Relaxed structures: Mg2Cd2S3Te

One point defect at a time was put into Mg2Cd2S3Te: Cd-on-Mg antisite; Te vacancy. The perfect cell has 32 atoms. Its lattice was held, and the atoms relaxed.

Mg2Cd2S3Te (Cmmm), relaxed in r2SCAN:
{"group": "Cmmm", "cell": {"a": 7.841, "b": 11.076, "c": 3.916}, "sites": [["Cd", "4g", 0.2344, 0, 0], ["Mg", "4j", 0, 0.2401, 0.5], ["S", "2d", 0, 0, 0.5], ["S", "4e", 0.25, 0.25, 0], ["Te", "2c", 0, 0.5, 0.5]]}

A neutral Cd-on-Mg antisite in Mg2Cd2S3Te (Cmmm), 32-atom cell, relaxed in r2SCAN:
{"group": "Imm2", "cell": {"a": 7.841, "b": 15.663, "c": 11.076}, "sites": [["Cd", "2b", 0, 0.5, 0.7567], ["Cd", "8e", 0.2334, 0.1253, 0.0008], ["Cd", "8e", 0.235, 0.3749, 0.0002], ["Mg", "2a", 0, 0, 0.2396], ["Mg", "2a", 0, 0, 0.7601], ["Mg", "2b", 0, 0.5, 0.2391], ["Mg", "4d", 0, 0.2493, 0.7602], ["Mg", "4d", 0, 0.2513, 0.2405], ["S", "2a", 0, 0, 0.9997], ["S", "2b", 0, 0.5, 0.0027], ["S", "4d", 0, 0.2513, 0.9981], ["S", "8e", 0.2432, 0.128, 0.2492], ["S", "8e", 0.2498, 0.3756, 0.2507], ["Te", "2a", 0, 0, 0.4996], ["Te", "2b", 0, 0.5, 0.4985], ["Te", "4d", 0, 0.2503, 0.5015]]}

A neutral Cd-on-Mg antisite in Mg2Cd2S3Te (Cmmm), 32-atom cell, relaxed in PBEsol:
{"group": "Imm2", "cell": {"a": 7.78, "b": 15.458, "c": 11.024}, "sites": [["Cd", "2b", 0, 0.5, 0.7565], ["Cd", "8e", 0.2321, 0.1253, 0.0011], ["Cd", "8e", 0.2334, 0.375, 0.0003], ["Mg", "2a", 0, 0, 0.2392], ["Mg", "2a", 0, 0, 0.7607], ["Mg", "2b", 0, 0.5, 0.2382], ["Mg", "4d", 0, 0.2499, 0.7608], ["Mg", "4d", 0, 0.252, 0.2397], ["S", "2a", 0, 0, 0.9997], ["S", "2b", 0, 0.5, 0.0012], ["S", "4d", 0, 0.251, 0.9985], ["S", "8e", 0.2441, 0.1276, 0.2495], ["S", "8e", 0.2498, 0.3756, 0.2506], ["Te", "2a", 0, 0, 0.4998], ["Te", "2b", 0, 0.5, 0.4985], ["Te", "4d", 0, 0.2502, 0.5012]]}

A neutral Te vacancy in Mg2Cd2S3Te (Cmmm), 32-atom cell, relaxed in r2SCAN:
{"group": "Immm", "cell": {"a": 7.841, "b": 11.076, "c": 15.663}, "sites": [["Cd", "8m", 0.2031, 0.5, 0.4051], ["Cd", "8m", 0.2297, 0, 0.3721], ["Mg", "4g", 0, 0.2347, 0], ["Mg", "4h", 0, 0.2321, 0.5], ["Mg", "8l", 0, 0.2302, 0.2399], ["S", "2a", 0, 0, 0], ["S", "2c", 0, 0, 0.5], ["S", "4i", 0, 0, 0.2545], ["S", "16o", 0.2448, 0.2594, 0.3796], ["Te", "2d", 0, 0.5, 0], ["Te", "4j", 0, 0.5, 0.2506]]}

A neutral Te vacancy in Mg2Cd2S3Te (Cmmm), 32-atom cell, relaxed in PBEsol:
{"group": "Immm", "cell": {"a": 7.78, "b": 11.024, "c": 15.458}, "sites": [["Cd", "8m", 0.2028, 0.5, 0.4054], ["Cd", "8m", 0.2281, 0, 0.3721], ["Mg", "4g", 0, 0.2346, 0], ["Mg", "4h", 0, 0.2345, 0.5], ["Mg", "8l", 0, 0.231, 0.2444], ["S", "2a", 0, 0, 0], ["S", "2c", 0, 0, 0.5], ["S", "4i", 0, 0, 0.2533], ["S", "16o", 0.2438, 0.2593, 0.3789], ["Te", "2d", 0, 0.5, 0], ["Te", "4j", 0, 0.5, 0.2502]]}
